Hexagonal NbTiN2 from first principles

NbTiN2 was modelled from TaRuN2 (P-6; itself made from TaN by substitution) by replacing Ta by Nb, then replacing Ru by Ti.

We optimised the atoms and lattice with plane-wave PBEsol in Quantum ESPRESSO, keeping the symmetry. For comparison we relaxed it with the machine-learned potential SevenNet-l3i5.

Computing times, on virtual CPUs of a shared server
Method | k-points | One run
PBEsol (Quantum ESPRESSO) | 7×7×6 | 2.1 min on 8 CPUs
SevenNet-l3i5 | n/a | 1 s on 1 CPU
One run is the wall time to compute the 12-atom cell from scratch, at fixed geometry with those k-points, plus any analysis of its bands, orbitals and charges, which differs between methods.

The density of states is a broadened average over interpolated bands, and can be 20% or more from the value at the Fermi level itself.

The crystal is hexagonal (P-6). Its primitive cell in extended XYZ format, in Å:
12
Lattice="5.1176 0 0 -2.5588 4.4319 0 0 0 5.7319" pbc="T T T"
N -0.587 4.425 4.317
N 1.567 2.728 4.317
N -0.98 1.711 4.317
N -0.587 4.425 1.415
N 1.567 2.728 1.415
N -0.98 1.711 1.415
Ti 0 0 4.276
Ti 0 2.955 0
Ti 0 0 1.456
Nb 2.559 1.477 0
Nb 0 2.955 2.866
Nb 2.559 1.477 2.866

Method | Formation energy (eV/atom) | Volume per atom (Å³) | Bulk modulus (GPa) | Density of states within 0.4 eV of E_F (states/eV per atom)
PBEsol | −1.465 | 10.83 | n/a | 0.42
SevenNet-l3i5 | −1.252 | 11.31 | 226 | n/a

It has no band gap in PBEsol, and the states at the Fermi level are mainly Ti d and Nb d.

A sample of this composition has been made, with a cell that fits Fm-3m (Bower et al., 2020).

At 0 K, SevenNet-l3i5 finds no imaginary vibration in a supercell of 48 atoms.